Orthorhombic Ca2NiPtIn4 from first principles

Ca2NiPtIn4 was built from CaNiIn2 (Cmcm) by replacing 50% of the Ni by Au in an ordered pattern, then replacing Au by Pt.

How was it computed?
The geometry is from r2SCAN (our DFT code, 500 eV cutoff) under symmetry constraints. Values from the hybrid HSE06 (our DFT code) and PBEsol (our DFT code) follow a separate relaxation.

Computing times, on virtual CPUs of a shared AMD EPYC server
Method | k-points | One run
r2SCAN (our DFT code) | 9×9×5 | 2.1 min on 1 CPU
PBEsol (our DFT code) | 9×9×5 | 75 s on 1 CPU
v2-sregTM (VASP) | 9×9×5 | not given
r2SCAN (our DFT code, second run) | 9×9×5 | 1.7 min on 1 CPU
HSE06 (our DFT code) | 7×7×4 | 73 s on 6 CPUs
PBEsol+DMFT (w2dynamics) | 8×8×4 | not given
One run is the wall time to compute the 8-atom cell from scratch, at fixed geometry with those k-points, plus any analysis of its bands, orbitals and charges, which differs between methods. DMFT's k-points and times are for primitive cells, which can have fewer atoms, and one run covers its bands and all the iterations of its loop.

The properties listed below are for a state with no moment on Ni. HSE06 tends to make a metal's bands too wide and its moments too large, so a GGA is often nearer to measurement. The density of states is a broadened average over interpolated bands, and can be 20% or more from the value at the Fermi level itself.

Where are the atoms?
{"space_group": "Amm2 (No. 38)", "abc_angstrom": [7.715, 4.364, 10.468], "angles": [90, 90, 90], "sites": [["Ca", "2b", 0.5, 0, 0.0653], ["Ca", "2a", 0, 0, 0.9384], ["Pt", "2b", 0.5, 0, 0.7825], ["Ni", "2a", 0, 0, 0.2172], ["In", "4c", 0.2933, 0, 0.3508], ["In", "4c", 0.1902, 0, 0.6475]]}

What does the calculation predict?
Formation energy (eV/atom): r2SCAN gives −0.629, HSE06 gives −0.611, PBEsol gives −0.562
Volume per atom (Å³): r2SCAN gives 22.03, HSE06 gives 22.15, PBEsol gives 21.47
Bulk modulus (GPa): HSE06 gives 67, PBEsol gives 71
Density of states at E_F (states/eV per atom): r2SCAN gives 0.39, HSE06 gives 0.35, PBEsol gives 0.42
Shear modulus (GPa): HSE06 gives 35, PBEsol gives 33
Debye temperature from elasticity (K): HSE06 gives 255, PBEsol gives 249

It has no band gap in r2SCAN. It has none in HSE06 either. Dynamical mean-field theory (PBEsol+DMFT in w2dynamics; U = 8.5 eV and J = 0.93 eV on Ni d) describes the paramagnet at 600 K. Such results depend on U and J. The paramagnet is a Fermi liquid. It has a mass enhancement of 1.1 and no large unscreened d moment.

What is known of its stability?
At 0 K, r2SCAN finds no imaginary vibration at the zone centre.